Relaxed structures: Nb4Ga3

A uniaxial stress strained Nb4Ga3 along [1-100]. Positive strain is tensile. The atoms and the rest of the lattice relaxed, so that the only stress is the imposed one.

Nb4Ga3 (P6/mmm), relaxed in r2SCAN (VASP):
{"group": "P6/mmm", "cell": {"a": 5.138, "c": 5.019}, "sites": [["Ga", "3g", 0, 0.5, 0.5], ["Nb", "2c", "1/3", "2/3", 0], ["Nb", "2e", 0, 0, 0.2373]]}

Nb4Ga3 (P6/mmm), relaxed in LDA (GPAW):
{"group": "P6/mmm", "cell": {"a": 5.077, "c": 4.936}, "sites": [["Ga", "3g", 0, 0.5, 0.5], ["Nb", "2c", "1/3", "2/3", 0], ["Nb", "2e", 0, 0, 0.236]]}

Nb4Ga3 (P6/mmm), relaxed in SG4 (VASP):
{"group": "P6/mmm", "cell": {"a": 5.101, "c": 4.999}, "sites": [["Ga", "3g", 0, 0.5, 0.5], ["Nb", "2c", "1/3", "2/3", 0], ["Nb", "2e", 0, 0, 0.2372]]}

Nb4Ga3 (P6/mmm), -0.5% uniaxial strain along [1-100], relaxed in r2SCAN (VASP):
{"group": "Cmmm", "cell": {"a": 5.15, "b": 8.855, "c": 5.023}, "sites": [["Ga", "2c", 0, 0.5, 0.5], ["Ga", "4f", 0.25, 0.25, 0.5], ["Nb", "4i", 0, 0.3334, 0], ["Nb", "4k", 0, 0, 0.2372]]}

Nb4Ga3 (P6/mmm), -0.5% uniaxial strain along [1-100], relaxed in PBEsol (VASP):
{"group": "Cmmm", "cell": {"a": 5.112, "b": 8.79, "c": 4.996}, "sites": [["Ga", "2c", 0, 0.5, 0.5], ["Ga", "4f", 0.25, 0.25, 0.5], ["Nb", "4i", 0, 0.3334, 0], ["Nb", "4k", 0, 0, 0.2369]]}

Nb4Ga3 (P6/mmm), -0.5% uniaxial strain along [1-100], relaxed in SG4 (VASP):
{"group": "Cmmm", "cell": {"a": 5.112, "b": 8.791, "c": 5.002}, "sites": [["Ga", "2c", 0, 0.5, 0.5], ["Ga", "4f", 0.25, 0.25, 0.5], ["Nb", "4i", 0, 0.3334, 0], ["Nb", "4k", 0, 0, 0.2372]]}

Nb4Ga3 (P6/mmm), +0.5% uniaxial strain along [1-100], relaxed in r2SCAN (VASP):
{"group": "Cmmm", "cell": {"a": 5.127, "b": 8.944, "c": 5.016}, "sites": [["Ga", "2c", 0, 0.5, 0.5], ["Ga", "4f", 0.25, 0.25, 0.5], ["Nb", "4i", 0, 0.3333, 0], ["Nb", "4k", 0, 0, 0.2373]]}

Nb4Ga3 (P6/mmm), +0.5% uniaxial strain along [1-100], relaxed in PBEsol (VASP):
{"group": "Cmmm", "cell": {"a": 5.089, "b": 8.879, "c": 4.989}, "sites": [["Ga", "2c", 0, 0.5, 0.5], ["Ga", "4f", 0.25, 0.25, 0.5], ["Nb", "4i", 0, 0.3333, 0], ["Nb", "4k", 0, 0, 0.237]]}

Nb4Ga3 (P6/mmm), +0.5% uniaxial strain along [1-100], relaxed in SG4 (VASP):
{"group": "Cmmm", "cell": {"a": 5.09, "b": 8.879, "c": 4.995}, "sites": [["Ga", "2c", 0, 0.5, 0.5], ["Ga", "4f", 0.25, 0.25, 0.5], ["Nb", "4i", 0, 0.3333, 0], ["Nb", "4k", 0, 0, 0.2373]]}

Nb4Ga3 (P6/mmm), +1% uniaxial strain along [1-100], relaxed in r2SCAN (VASP):
{"group": "Cmmm", "cell": {"a": 5.115, "b": 8.988, "c": 5.012}, "sites": [["Ga", "2c", 0, 0.5, 0.5], ["Ga", "4f", 0.25, 0.25, 0.5], ["Nb", "4i", 0, 0.3332, 0], ["Nb", "4k", 0, 0, 0.2373]]}

Nb4Ga3 (P6/mmm), +1% uniaxial strain along [1-100], relaxed in PBEsol (VASP):
{"group": "Cmmm", "cell": {"a": 5.078, "b": 8.923, "c": 4.985}, "sites": [["Ga", "2c", 0, 0.5, 0.5], ["Ga", "4f", 0.25, 0.25, 0.5], ["Nb", "4i", 0, 0.3332, 0], ["Nb", "4k", 0, 0, 0.2371]]}

Nb4Ga3 (P6/mmm), +1% uniaxial strain along [1-100], relaxed in LDA (GPAW):
{"group": "Cmmm", "cell": {"a": 5.053, "b": 8.88, "c": 4.929}, "sites": [["Ga", "2c", 0, 0.5, 0.5], ["Ga", "4f", 0.25, 0.25, 0.5], ["Nb", "4i", 0, 0.3332, 0], ["Nb", "4k", 0, 0, 0.2361]]}

Nb4Ga3 (P6/mmm), +1% uniaxial strain along [1-100], relaxed in SG4 (VASP):
{"group": "Cmmm", "cell": {"a": 5.079, "b": 8.924, "c": 4.991}, "sites": [["Ga", "2c", 0, 0.5, 0.5], ["Ga", "4f", 0.25, 0.25, 0.5], ["Nb", "4i", 0, 0.3332, 0], ["Nb", "4k", 0, 0, 0.2373]]}

Nb4Ga3 (P6/mmm), +1% uniaxial strain along [1-100], other dimensions held, relaxed in r2SCAN (VASP):
{"group": "Cmmm", "cell": {"a": 5.138, "b": 8.988, "c": 5.02}, "sites": [["Ga", "2c", 0, 0.5, 0.5], ["Ga", "4f", 0.25, 0.25, 0.5], ["Nb", "4i", 0, 0.3332, 0], ["Nb", "4k", 0, 0, 0.2374]]}

Nb4Ga3 (P6/mmm), +1% uniaxial strain along [1-100], other dimensions held, relaxed in PBEsol (VASP):
{"group": "Cmmm", "cell": {"a": 5.101, "b": 8.923, "c": 4.992}, "sites": [["Ga", "2c", 0, 0.5, 0.5], ["Ga", "4f", 0.25, 0.25, 0.5], ["Nb", "4i", 0, 0.3332, 0], ["Nb", "4k", 0, 0, 0.2371]]}

Nb4Ga3 (P6/mmm), +1% uniaxial strain along [1-100], other dimensions held, relaxed in SG4 (VASP):
{"group": "Cmmm", "cell": {"a": 5.101, "b": 8.924, "c": 4.998}, "sites": [["Ga", "2c", 0, 0.5, 0.5], ["Ga", "4f", 0.25, 0.25, 0.5], ["Nb", "4i", 0, 0.3332, 0], ["Nb", "4k", 0, 0, 0.2373]]}
